Relaxed structures: InSc2AlN4

In InSc2AlN4, every In atom was replaced by La or Lu. Each began in the structure of InSc2AlN4, and the atoms and the lattice relaxed within its symmetry.

InSc2AlN4 (I-4m2), relaxed in r2SCAN (VASP):
{"group": "I-4m2", "cell": {"a": 4.499, "c": 8.778}, "sites": [["Al", "2c", 0, 0.5, 0.25], ["In", "2a", 0, 0, 0], ["N", "4e", 0, 0, 0.2554], ["N", "4f", 0, 0.5, 0.0163], ["Sc", "2b", 0, 0, 0.5], ["Sc", "2d", 0, 0.5, 0.75]]}

InSc2AlN4 (I-4m2), relaxed in AM05 (SIESTA):
{"group": "I-4m2", "cell": {"a": 4.486, "c": 8.767}, "sites": [["Al", "2c", 0, 0.5, 0.25], ["In", "2a", 0, 0, 0], ["N", "4e", 0, 0, 0.2569], ["N", "4f", 0, 0.5, 0.0139], ["Sc", "2b", 0, 0, 0.5], ["Sc", "2d", 0, 0.5, 0.75]]}

LaSc2AlN4 (I-4m2), unstable to distortion according to a learned potential, relaxed in PBE (VASP):
{"group": "I-4m2", "cell": {"a": 4.74, "c": 9.239}, "sites": [["Al", "2c", 0, 0.5, 0.25], ["La", "2a", 0, 0, 0], ["N", "4e", 0, 0, 0.2669], ["N", "4f", 0, 0.5, 0.0256], ["Sc", "2b", 0, 0, 0.5], ["Sc", "2d", 0, 0.5, 0.75]]}

LuSc2AlN4 (I-4m2), unstable to distortion according to a learned potential, relaxed in PBE (VASP):
{"group": "I-4m2", "cell": {"a": 4.538, "c": 8.913}, "sites": [["Al", "2c", 0, 0.5, 0.25], ["Lu", "2a", 0, 0, 0], ["N", "4e", 0, 0, 0.2553], ["N", "4f", 0, 0.5, 0.0112], ["Sc", "2b", 0, 0, 0.5], ["Sc", "2d", 0, 0.5, 0.75]]}

LuSc2AlN4 (I-4m2), unstable to distortion according to a learned potential, relaxed in AM05 (SIESTA):
{"group": "I-4m2", "cell": {"a": 4.486, "c": 8.846}, "sites": [["Al", "2c", 0, 0.5, 0.25], ["Lu", "2a", 0, 0, 0], ["N", "4e", 0, 0, 0.2549], ["N", "4f", 0, 0.5, 0.0092], ["Sc", "2b", 0, 0, 0.5], ["Sc", "2d", 0, 0.5, 0.75]]}

LaSc2AlN4 (I-4m2), held on the lattice of InSc2AlN4, relaxed in r2SCAN (VASP):
{"group": "I-4m2", "cell": {"a": 4.499, "c": 8.778}, "sites": [["Al", "2c", 0, 0.5, 0.25], ["La", "2a", 0, 0, 0], ["N", "4e", 0, 0, 0.267], ["N", "4f", 0, 0.5, 0.0297], ["Sc", "2b", 0, 0, 0.5], ["Sc", "2d", 0, 0.5, 0.75]]}

LaSc2AlN4 (I-4m2), held on the lattice of InSc2AlN4, relaxed in PBE (VASP):
{"group": "I-4m2", "cell": {"a": 4.527, "c": 8.814}, "sites": [["Al", "2c", 0, 0.5, 0.25], ["La", "2a", 0, 0, 0], ["N", "4e", 0, 0, 0.2667], ["N", "4f", 0, 0.5, 0.0278], ["Sc", "2b", 0, 0, 0.5], ["Sc", "2d", 0, 0.5, 0.75]]}
